Relaxed structures: Ga3AlN4

Biaxial strain was applied to Ga3AlN4 in the (010) plane. Positive strain is tensile. Indices refer to the conventional cell of the ordered crystal (Cm). On the hexagonal axes of the simpler crystal in which Al and Ga aren't told apart, (010) is of the type {11-20}. The atoms and the rest of the lattice relaxed, so that the only stress is the imposed one.

Ga3AlN4 (Cm), -1% biaxial strain in the (010) plane, relaxed in PBE (Quantum ESPRESSO):
{"group": "Cm", "cell": {"a": 11.65, "b": 3.216, "c": 5.477, "beta": 118.03}, "sites": [["Al", "2a", 0.2485, 0, 0.9155], ["Ga", "2a", 0.0006, 0.5, 0.8342], ["Ga", "2a", 0.2491, 0.5, 0.4168], ["Ga", "2a", 0.4981, 0.5, 0.3298], ["N", "2a", 0.1889, 0, 0.5277], ["N", "2a", 0.1922, 0.5, 0.0168], ["N", "2a", 0.4337, 0, 0.1012], ["N", "2a", 0.439, 0.5, 0.6081]]}

Ga3AlN4 (Cm), -2% biaxial strain in the (010) plane, relaxed in PBE (Quantum ESPRESSO):
{"group": "Cm", "cell": {"a": 11.533, "b": 3.238, "c": 5.421, "beta": 118.03}, "sites": [["Al", "2a", 0.248, 0, 0.9154], ["Ga", "2a", 0.0003, 0.5, 0.8335], ["Ga", "2a", 0.2487, 0.5, 0.4169], ["Ga", "2a", 0.4976, 0.5, 0.3287], ["N", "2a", 0.1892, 0, 0.5262], ["N", "2a", 0.1926, 0.5, 0.0154], ["N", "2a", 0.434, 0, 0.1034], ["N", "2a", 0.4395, 0.5, 0.6105]]}

Ga3AlN4 (Cm), -3% biaxial strain in the (010) plane, relaxed in PBE (Quantum ESPRESSO):
{"group": "Cm", "cell": {"a": 11.415, "b": 3.263, "c": 5.366, "beta": 118.03}, "sites": [["Al", "2a", 0.2475, 0, 0.9153], ["Ga", "2a", 0.2483, 0.5, 0.4171], ["Ga", "2a", 0.497, 0.5, 0.3275], ["Ga", "2a", 0.4999, 0, 0.8326], ["N", "2a", 0.1896, 0, 0.5244], ["N", "2a", 0.1932, 0.5, 0.0138], ["N", "2a", 0.4344, 0, 0.1059], ["N", "2a", 0.4401, 0.5, 0.6133]]}

Ga3AlN4 (Cm), -3% biaxial strain in the (010) plane, other dimensions held, relaxed in PBE (Quantum ESPRESSO):
{"group": "Cm", "cell": {"a": 11.415, "b": 3.195, "c": 5.366, "beta": 118.03}, "sites": [["Al", "2a", 0.248, 0, 0.9154], ["Ga", "2a", 0.0004, 0.5, 0.8337], ["Ga", "2a", 0.2488, 0.5, 0.417], ["Ga", "2a", 0.4976, 0.5, 0.3285], ["N", "2a", 0.1891, 0, 0.5262], ["N", "2a", 0.1927, 0.5, 0.0157], ["N", "2a", 0.4339, 0, 0.1031], ["N", "2a", 0.4396, 0.5, 0.6104]]}
